Relaxed structures: NbMo3S4Se4

One point defect at a time was put into NbMo3S4Se4: Mo vacancy (site 1 of 3); Se-on-Mo antisite (site 1 of 3). The perfect cell has 24 atoms. Its lattice was held, and the atoms relaxed.

A neutral Mo vacancy (site 1 of 3) in NbMo3S4Se4 (Pmm2), 24-atom cell, relaxed in r2SCAN+D3(BJ):
{"group": "Amm2", "cell": {"a": 12.556, "b": 6.556, "c": 11.351}, "sites": [["Mo", "2b", 0.5, 0, 0.0876], ["Mo", "4d", 0, 0.2498, 0.1624], ["Mo", "4e", 0.5, 0.2475, 0.3408], ["Nb", "2a", 0, 0, 0.418], ["Nb", "2a", 0, 0, 0.9174], ["S", "4c", 0.1225, 0, 0.5841], ["S", "4c", 0.1226, 0, 0.0844], ["S", "4c", 0.378, 0, 0.41], ["S", "4c", 0.3793, 0, 0.9227], ["Se", "8f", 0.1348, 0.2496, 0.829], ["Se", "8f", 0.3721, 0.2406, 0.6695]]}

A neutral Mo vacancy (site 1 of 3) in NbMo3S4Se4 (Pmm2), 24-atom cell, relaxed in rVV10:
{"group": "Amm2", "cell": {"a": 12.673, "b": 6.657, "c": 11.515}, "sites": [["Mo", "2b", 0.5, 0, 0.0862], ["Mo", "4d", 0, 0.2499, 0.1625], ["Mo", "4e", 0.5, 0.2479, 0.3412], ["Nb", "2a", 0, 0, 0.418], ["Nb", "2a", 0, 0, 0.9175], ["S", "4c", 0.1231, 0, 0.5841], ["S", "4c", 0.1233, 0, 0.0843], ["S", "4c", 0.3777, 0, 0.4113], ["S", "4c", 0.3783, 0, 0.9221], ["Se", "8f", 0.1362, 0.2497, 0.8292], ["Se", "8f", 0.3707, 0.2408, 0.6691]]}

A neutral Se-on-Mo antisite (site 1 of 3) in NbMo3S4Se4 (Pmm2), 24-atom cell, relaxed in r2SCAN+D3(BJ):
24
Lattice="-3.2779 0 -5.6756 3.2779 0 -5.6756 0 -12.5557 0" pbc="T T T"
Nb -0.049 -12.551 -10.456
S -0.061 -7.787 -10.348
S -0.061 -4.759 -10.348
Se 1.701 -8.036 -7.651
Se 1.701 -4.51 -7.651
Mo -1.665 -12.551 -7.576
Se -1.727 -7.917 -7.551
Se -1.727 -4.629 -7.551
Mo 1.616 -12.551 -7.548
S -0.032 -11.013 -6.676
S -0.032 -1.533 -6.676
Se 0.577 -6.273 -6.262
Nb -0.003 -12.551 -4.788
S -0.107 -7.847 -4.618
S -0.107 -4.699 -4.618
Se -1.665 -10.875 -3.782
Se 1.613 -10.844 -3.778
Mo -1.699 -6.273 -3.791
Se -1.665 -1.671 -3.782
Se 1.613 -1.702 -3.778
Mo 1.524 -6.273 -3.734
S -0.018 -11.013 -0.998
S -0.018 -1.533 -0.998
Mo -0.046 -6.273 -0.905

A neutral Se-on-Mo antisite (site 1 of 3) in NbMo3S4Se4 (Pmm2), 24-atom cell, relaxed in rVV10:
24
Lattice="-3.3286 0 -5.7574 3.3286 0 -5.7574 0 -12.6732 0" pbc="T T T"
Nb -0.042 -12.668 -10.615
S -0.069 -7.87 -10.493
S -0.069 -4.794 -10.493
Se 1.733 -8.142 -7.762
Se 1.733 -4.521 -7.762
Mo -1.688 -12.668 -7.682
Mo 1.641 -12.668 -7.664
Se -1.751 -8.008 -7.652
Se -1.751 -4.655 -7.652
S -0.028 -11.106 -6.776
S -0.028 -1.558 -6.776
Se 0.592 -6.332 -6.355
Nb -0.008 -12.668 -4.866
S -0.114 -7.936 -4.666
S -0.114 -4.727 -4.666
Se -1.69 -10.959 -3.845
Se 1.638 -10.935 -3.838
Mo -1.735 -6.332 -3.845
Mo 1.545 -6.332 -3.782
Se -1.69 -1.704 -3.845
Se 1.638 -1.729 -3.838
S -0.02 -11.108 -1.016
S -0.02 -1.556 -1.016
Mo -0.046 -6.332 -0.915
